Relaxed structures: Cd2SnMgO4

In Cd2SnMgO4, every O atom was replaced by S or Se. Each began in the structure of Cd2SnMgO4, and the atoms and the lattice relaxed within its symmetry.

Cd2SnMgO4 (Pmm2), relaxed in PBE (VASP):
{"group": "Pmm2", "cell": {"a": 3.577, "b": 7.482, "c": 4.932}, "sites": [["Cd", "2h", 0.5, 0.2767, 0.7054], ["Mg", "1b", 0, 0.5, 0.2117], ["O", "1c", 0.5, 0, 0.8735], ["O", "1d", 0.5, 0.5, 0.4141], ["O", "2g", 0, 0.2853, 0.9803], ["Sn", "1a", 0, 0, 0.1293]]}
